Relaxed structures: CuSnO2

In CuSnO2, every Cu atom was replaced by Mg or Zn. Each began in the structure of CuSnO2, and the atoms and the lattice relaxed within its symmetry.

CuSnO2 (C2/m), spin-polarized, unstable to distortion according to a learned potential, relaxed in r2SCAN+D3(BJ)-ATM (our DFT code):
{"group": "C2/m", "cell": {"a": 10.727, "b": 5.322, "c": 5.405, "beta": 120.24}, "sites": [["Cu", "4i", 0.2209, 0.5, 0.4709], ["O", "8j", 0.25, 0.25, 0.2451], ["Sn", "4i", 0.1232, 0, 0.8733]]}

CuSnO2 (C2/m), spin-polarized, unstable to distortion according to a learned potential, relaxed in optB88-vdW (SIESTA) (doubtful: the run may have ended in a false, metastable or unconverged electronic or spin state):
{"group": "C2/m", "cell": {"a": 10.956, "b": 5.416, "c": 5.515, "beta": 120.2}, "sites": [["Cu", "4i", 0.2131, 0.5, 0.4632], ["O", "8j", 0.25, 0.25, 0.2491], ["Sn", "4i", 0.1193, 0, 0.8694]]}

MgSnO2 (started in Imma), unstable to distortion according to a learned potential, relaxed in optB88-vdW (SIESTA):
{"group": "C2/m", "cell": {"a": 10.611, "b": 5.587, "c": 5.64, "beta": 122.1}, "sites": [["Mg", "4i", 0.2098, 0, 0.4599], ["O", "8j", 0.2499, 0.25, 0.2493], ["Sn", "4i", 0.127, 0.5, 0.8769]]}

ZnSnO2 (Imma), unstable to distortion according to a learned potential, relaxed in r2SCAN+D3(BJ) (our DFT code):
{"group": "Imma", "cell": {"a": 5.42, "b": 5.513, "c": 8.859}, "sites": [["O", "8g", 0.25, 0.0076, 0.75], ["Sn", "4e", 0, 0.25, 0.6246], ["Zn", "4e", 0, 0.25, 0.2097]]}

ZnSnO2 (Imma), unstable to distortion according to a learned potential, relaxed in r2SCAN+D3(BJ)-ATM (our DFT code):
{"group": "Imma", "cell": {"a": 5.422, "b": 5.515, "c": 8.929}, "sites": [["O", "8g", 0.25, 0.0075, 0.75], ["Sn", "4e", 0, 0.25, 0.6255], ["Zn", "4e", 0, 0.25, 0.21]]}

ZnSnO2 (started in Imma), unstable to distortion according to a learned potential, relaxed in optB88-vdW (SIESTA):
{"group": "C2/m", "cell": {"a": 10.676, "b": 5.546, "c": 5.623, "beta": 121.78}, "sites": [["O", "8j", 0.25, 0.25, 0.247], ["Sn", "4i", 0.1227, 0, 0.8726], ["Zn", "4i", 0.203, 0.5, 0.453]]}
